Trigonal ScTi3Co8 from first principles

ScTi3Co8 was derived from ScZr3Co8 (R3m) by replacing Zr by Ti.

Method
r2SCAN: meta-GGA DFT (our DFT code), gave the structure
HSE06: hybrid DFT (our DFT code), at the r2SCAN geometry
PBEsol: plane-wave DFT (our DFT code), relaxed for itself
MACE-MPA-0: machine-learned potential, relaxed for itself

Computing times, on virtual CPUs of a shared AMD EPYC server
Method | k-points | One run
r2SCAN (our DFT code) | 8×8×8 | 2.7 min on 1 CPU
r2SCAN (VASP) | 8×8×8 | not given
PBEsol (our DFT code) | 8×8×8 | 93 s on 1 CPU
HSE06 (our DFT code) | 8×8×8 | 3 min on 16 CPUs
MACE-MPA-0 | n/a | under 1 s on 1 CPU
One run is the wall time to compute the 12-atom cell from scratch, at fixed geometry with those k-points, plus any analysis of its bands, orbitals and charges, which differs between methods.

The properties listed below are for a state with no moment on Co. HSE06 tends to make a metal's bands too wide and its moments too large, so a GGA is often nearer to measurement. The density of states is a broadened average over interpolated bands, and can be 20% or more from the value at the Fermi level itself. A review of the runs doubts the formation energy and density of states from r2SCAN (our DFT code) and HSE06 (our DFT code), as a missing or small moment may come from starting with too little spin, or none.

Properties
Method | Formation energy (eV/atom) | Volume per atom (Å³) | Bulk modulus (GPa) | Density of states within 0.4 eV of E_F (states/eV per atom)
r2SCAN | −0.145 | 12.13 | n/a | 1.28
HSE06 | n/a | n/a | n/a | 0.83
PBEsol | −0.348 | 11.98 | n/a | 1.33
MACE-MPA-0 | −0.310 | 12.84 | 174 | n/a

It has no band gap in r2SCAN, and the states at the Fermi level are mainly Co d. It has none in HSE06 either.

Stability
At 0 K, MACE-MPA-0 finds no imaginary vibration in a supercell of 48 atoms.

Structure
data_ScTi3Co8
_symmetry_space_group_name_H-M 'R3m'
_symmetry_Int_Tables_number 160
_cell_length_a 4.685
_cell_length_b 4.685
_cell_length_c 22.975
_cell_angle_alpha 90
_cell_angle_beta 90
_cell_angle_gamma 120
loop_
_atom_site_label
_atom_site_fract_x
_atom_site_fract_y
_atom_site_fract_z
Sc1 0 0 0.9988
Co1 0 0 0.6866
Co2 0 0 0.1866
Co3 0.1676 0.3352 0.2683
Co4 0.335 0.1675 0.1048
Ti1 0 0 0.8723
Ti2 0 0 0.4993
Ti3 0 0 0.3765